Monoclinic TaNb2Te6H3 from first principles

This crystal was modelled from TaSe2H (R3m) by replacing 66.7% of the Ta by Nb in an ordered pattern, then replacing Se by Te.

Method
Our DFT code relaxed the cell in r2SCAN+D3(BJ), with our DFT code's soft PAW datasets, plane waves to 500 eV, Gaussian smearing of 0.02 eV. A copy was also relaxed with the hybrid HSE06+D3(BJ) (our DFT code) and rVV10 (our DFT code).

Computing times, on virtual CPUs of a shared AMD EPYC server
Method | k-points | One run
r2SCAN+D3(BJ) (our DFT code) | 5×5×4 | 2.1 min on 1 CPU
r2SCAN+D3(BJ) (VASP) | 5×5×4 | not given
rVV10 (our DFT code) | 5×5×4 | 71 s on 1 CPU
SCAN+rVV10 (VASP) | 5×5×4 | not given
r2SCAN+D3(BJ)+SOC (our DFT code) | 5×5×4 | 2 min on 2 CPUs
DSH (VASP) | 3×3×2 | not given
HSE06+D3(BJ) (our DFT code) | 3×3×3 | 2 min on 1 CPU
One run is the wall time to compute the 12-atom cell from scratch, at fixed geometry with those k-points, plus any analysis of its bands, orbitals and charges, which differs between methods. One run of DSH (VASP) leaves out the run for its permittivity. Semilocal runs correct the energies, forces and stresses of HSE06+D3(BJ) (our DFT code) for a coarse k-mesh, and a single run's time leaves them out.

Spin-orbit coupling is left out of the properties listed below, though the crystal holds Te. HSE06+D3(BJ) (our DFT code): In tests on layered crystals, this functional made a layer's own lattice about 1% too small, and put the layers about 3% too close. The HSE06+D3(BJ) k-mesh is coarse, which can put its gap about 0.05 eV off.

Structure
The crystal is monoclinic, Cm (No. 8), with a = 6.212 Å, b = 10.759 Å, c = 7.614 Å, β = 105.8°. Its sites are H 2a (0.664, 0, 0.999), 4b (0.168, 0.1656, 0.999); Te 2a (0.912, 0, 0.737), 4b (0.412, 0.1667, 0.737), 4b (0.088, 0.3334, 0.263), 2a (0.088, 0, 0.263); Nb 4b (0.333, 1/3, 0.000); Ta 2a (0.333, 0, 0.000).

Properties
Property | Method and value
Band gap (eV) | r2SCAN+D3(BJ) gives 1.26, HSE06+D3(BJ) gives 1.26, rVV10 gives 0.97
Formation energy (eV/atom) | r2SCAN+D3(BJ) gives −0.528, HSE06+D3(BJ) gives −0.590, rVV10 gives −0.387
Volume per atom (Å³) | r2SCAN+D3(BJ) gives 20.40, HSE06+D3(BJ) gives 18.59, rVV10 gives 21.18
Bulk modulus (GPa) | HSE06+D3(BJ) gives 63, rVV10 gives 44

In r2SCAN+D3(BJ) the gap is indirect; the valence edge is mainly Te p. The hybrid DSH in the program VASP disagrees on the band gap, giving 1.63 eV.

Stability
At 0 K, r2SCAN+D3(BJ) finds no imaginary vibration at the zone centre, though the machine-learned potential SevenNet-0+D3(BJ) finds it unstable against strain.